Crystal record: RbAgF6 (R-3)

This crystal was built from RbAuF6 (R-3) by replacing Au by Ag.

How was it computed?
The geometry is from HSE06 (VASP, 520 eV cutoff) under symmetry constraints. Single-point runs followed with G0W0@r2SCAN (VASP). Values from r2SCAN (VASP) follow a separate relaxation.

Computing times, on virtual CPUs of a shared Intel Xeon server
Method | k-points | One run
HSE06 (VASP) | 3×3×3 | 3.4 min on 2 CPUs
r2SCAN (VASP) | 5×5×5 | 3.2 min on 1 CPU
r2SCAN+rVV10 (VASP) | 5×5×5 | 3.8 min on 2 CPUs
MN15-L (VASP) | 5×5×5 | 14 min on 2 CPUs
r2SCAN0 (VASP) | 3×3×3 | 54 s on 6 CPUs
G0W0@r2SCAN (VASP) | 4×4×4 | 16 min on 16 CPUs
evGW0@r2SCAN (VASP) | 2×2×2 | 5.6 min on 8 CPUs
G0W0+BSE (VASP) | 6×6×6 | 13 min on 16 CPUs
One run is the wall time to compute the 8-atom cell from scratch, at fixed geometry with those k-points, plus any analysis of its bands, orbitals and charges, which differs between methods. Semilocal runs correct the energies, forces and stresses of HSE06 (VASP) for a coarse k-mesh, and a single run's time leaves them out. The time of a method with +BSE in its name includes its semilocal bands and screening, but not the run whose gap it borrows.

The G0W0@r2SCAN gap is rough, as its basis and k-mesh aren't fully converged. The HSE06 k-mesh is coarse, which can put its gap about 0.05 eV off.

What does the calculation predict?
Property | Method and value
Band gap (eV) | HSE06 gives 3.77, G0W0@r2SCAN gives 5.41, r2SCAN gives 1.93
Formation energy (eV/atom) | HSE06 gives −1.258, r2SCAN gives −1.518
Volume per atom (Å³) | HSE06 gives 16.77, r2SCAN gives 15.39
Harmonic-mean hole mass (m_e) | HSE06 gives 5.39, r2SCAN gives 4.99

In HSE06 the gap is direct. The self-consistent evGW0@r2SCAN in the program VASP gives a band gap of 6.23 eV. Excitons were added by the Bethe-Salpeter equation (G0W0+BSE, in VASP), on r2SCAN bands moved rigidly to the gap of G0W0@r2SCAN. In tests, such excitons' binding energies lay 10 to 90% above those of published calculations. The ions are held still. In a polar crystal their screening weakens the real binding, at times severalfold if it is well under 1 eV. Too narrow a borrowed gap puts the excitons too low by as much, and an index too high. In G0W0+BSE, the lowest direct exciton's binding energy is 4.17 eV and the lowest bright exciton's energy is 4.45 eV. The binding energy counts from the smallest direct gap, and that exciton is dark or weak.

What is known of its stability?
At 0 K, PBEsol in the program VASP finds no imaginary vibration at the zone centre.

Where are the atoms?
data_RbAgF6
_symmetry_space_group_name_H-M 'R-3'
_symmetry_Int_Tables_number 148
_cell_length_a 7.782
_cell_length_b 7.782
_cell_length_c 7.676
_cell_angle_alpha 90
_cell_angle_beta 90
_cell_angle_gamma 120
loop_
_atom_site_label
_atom_site_fract_x
_atom_site_fract_y
_atom_site_fract_z
F1 0.2186 0.0638 0.3548
Rb1 0 0 0
Ag1 0 0 0.5

Ag has 6 F at 1.88 Å.